Monoclinic Ba3Sr2CaF6 from first principles

This crystal was derived from BaCaF2 (R-3m) by replacing 66.7% of the Ca by Sr in an ordered pattern.

Structure relaxed by r2SCAN in our DFT code. Relaxed separately: PBEsol (our DFT code) and the machine-learned potential SevenNet-l3i5.

Computing times, on virtual CPUs of a shared AMD EPYC server
Method | k-points | One run
r2SCAN (our DFT code) | 5×4×4 | 81 s on 1 CPU
PBEsol (our DFT code) | 5×4×4 | 45 s on 1 CPU
HSE06 (VASP) | 3×2×2 | not given
SevenNet-l3i5 | n/a | under 1 s on 1 CPU
One run is the wall time to compute the 12-atom cell from scratch, at fixed geometry with those k-points, plus any analysis of its bands, orbitals and charges, which differs between methods. Semilocal runs correct the energies, forces and stresses of HSE06 (VASP) for a coarse k-mesh, and a single run's time leaves them out.

data_Ba3Sr2CaF6
_symmetry_space_group_name_H-M 'C2/m'
_symmetry_Int_Tables_number 12
_cell_length_a 7.667
_cell_length_b 13.306
_cell_length_c 6.991
_cell_angle_alpha 90
_cell_angle_beta 111.35
_cell_angle_gamma 90
loop_
_atom_site_label
_atom_site_fract_x
_atom_site_fract_y
_atom_site_fract_z
F1 0.1176 0 0.8512
F2 0.3767 0.1668 0.1297
Ca1 0 0 0.5
Sr1 0 0.3331 0.5
Ba1 0 0.1646 0
Ba2 0 0.5 0

Ba has 6 F at 2.69 to 2.73 Å.

Property | Method and value
Formation energy (eV/atom) | r2SCAN gives −3.107, PBEsol gives −2.891, SevenNet-l3i5 gives −2.887
Volume per atom (Å³) | r2SCAN gives 27.68, PBEsol gives 26.80, SevenNet-l3i5 gives 29.26
Bulk modulus (GPa) | PBEsol gives 38, SevenNet-l3i5 gives 43
Shear modulus (GPa) | PBEsol gives 17, SevenNet-l3i5 gives 10
Debye temperature from elasticity (K) | PBEsol gives 232, SevenNet-l3i5 gives 184

It has no band gap in r2SCAN. It has none in HSE06 either. The hybrid r2SCAN0+SOC in our DFT code has no result, as its electronic state failed the program's own checks.

At 0 K, r2SCAN finds no imaginary vibration at the zone centre.